Relaxed structures: KLaSSe

In KLaSSe, every La atom was replaced by Sc or Gd. Each began in the structure of KLaSSe, and the atoms and the lattice relaxed within its symmetry.

KLaSSe (R3m), relaxed in PBEsol (VASP):
{"group": "R3m", "cell": {"a": 4.311, "c": 22.16}, "sites": [["K", "3a", 0, 0, 0], ["La", "3a", 0, 0, 0.4948], ["S", "3a", 0, 0, 0.7623], ["Se", "3a", 0, 0, 0.2363]]}

KScSSe (R3m), relaxed in r2SCAN (VASP):
{"group": "R3m", "cell": {"a": 3.912, "c": 22.246}, "sites": [["K", "3a", 0, 0, 0.9989], ["S", "3a", 0, 0, 0.2329], ["Sc", "3a", 0, 0, 0.505], ["Se", "3a", 0, 0, 0.7697]]}

KGdSSe (R3m), spin-polarized, relaxed in r2SCAN (VASP):
{"group": "R3m", "cell": {"a": 4.162, "c": 22.406}, "sites": [["Gd", "3a", 0, 0, 0.5049], ["K", "3a", 0, 0, 0.9995], ["S", "3a", 0, 0, 0.2364], ["Se", "3a", 0, 0, 0.7657]]}

KGdSSe (R3m), held on the lattice of KLaSSe, spin-polarized, relaxed in PBEsol (VASP):
{"group": "R3m", "cell": {"a": 4.311, "c": 22.161}, "sites": [["Gd", "3a", 0, 0, 0.4949], ["K", "3a", 0, 0, 0.0001], ["S", "3a", 0, 0, 0.7668], ["Se", "3a", 0, 0, 0.2317]]}

KGdSSe (R3m), held on the lattice of KLaSSe, spin-polarized, relaxed in r2SCAN (VASP):
{"group": "R3m", "cell": {"a": 4.359, "c": 22.407}, "sites": [["Gd", "3a", 0, 0, 0.4951], ["K", "3a", 0, 0, 0.0001], ["S", "3a", 0, 0, 0.7664], ["Se", "3a", 0, 0, 0.2319]]}
